Monoclinic V4SSe6Te from first principles

This crystal was built from Mo4SSe6Te (Cm; itself made from MoSe2 by substitution) by replacing Mo by V.

Method
The geometry is from r2SCAN+D3(BJ) (VASP, 500 eV cutoff) under symmetry constraints. Values from rev-vdW-DF2 (VASP) follow a separate relaxation.

Computing times, on virtual CPUs of a shared Intel Xeon server
Method | k-points | One run
r2SCAN+D3(BJ) (VASP) | 9×5×9 | not given
rev-vdW-DF2 (VASP) | 9×5×9 | not given
PBEsol+DMFT (w2dynamics) | 10×6×10 | 34 min on 16 CPUs
One run is the wall time to compute the 12-atom cell from scratch, at fixed geometry with those k-points, plus any analysis of its bands, orbitals and charges, which differs between methods. DMFT's k-points and times are for primitive cells, which can have fewer atoms, and one run covers its bands and all the iterations of its loop.

r2SCAN+D3(BJ) tends to overstate a metal's moments. The formation energy's elemental references include the S8 molecule. The density of states is a broadened average over interpolated bands, and can be 20% or more from the value at the Fermi level itself. The spins were started parallel, and another order may lie lower.

Properties
Property | Method and value
Formation energy (eV/atom) | r2SCAN+D3(BJ) gives −0.806, rev-vdW-DF2 gives −0.699
Spin moment per atom (μB) | r2SCAN+D3(BJ) gives 0.33, rev-vdW-DF2 gives 0.29
Volume per atom (Å³) | r2SCAN+D3(BJ) gives 20.72, rev-vdW-DF2 gives 20.39
Density of states within 0.4 eV of E_F (states/eV per atom) | r2SCAN+D3(BJ) gives 0.28, rev-vdW-DF2 gives 0.54

It has no band gap in r2SCAN+D3(BJ), and the states at the Fermi level are mainly V d. Dynamical mean-field theory (PBEsol+DMFT in w2dynamics; U = 4.9 eV and J = 0.64 eV on V d; a static U of 3 eV on S p and 3 eV on Se p and 2 eV on Te p) describes the paramagnet at 600 K. Such results depend on U and J, and some true Mott insulators stay metals. The paramagnet is a metal whose quasiparticles are damped, so its mass enhancement is rough. It has a mass enhancement of 1.6 and no large unscreened d moment.

Structure
The crystal is monoclinic (Cm). Its primitive cell in fractional coordinates:
a, b, c = 3.339, 5.786, 13.311 Å; α, β, γ = 77.14°, 97.21°, 90°
S 0.0661 0.267 0.1321
Se 0.439 0.2277 0.878
Se 0.6817 0.6498 0.3633
Se 0.56 0.7732 0.12
Se 0.9414 0.7256 0.8827
Se 0.184 0.145 0.3679
Se 0.8179 0.8521 0.6358
V 0.8803 0.4602 0.7606
V 0.1209 0.539 0.2419
V 0.3798 0.9502 0.7596
V 0.6206 0.0494 0.2412
Te 0.3084 0.3609 0.6167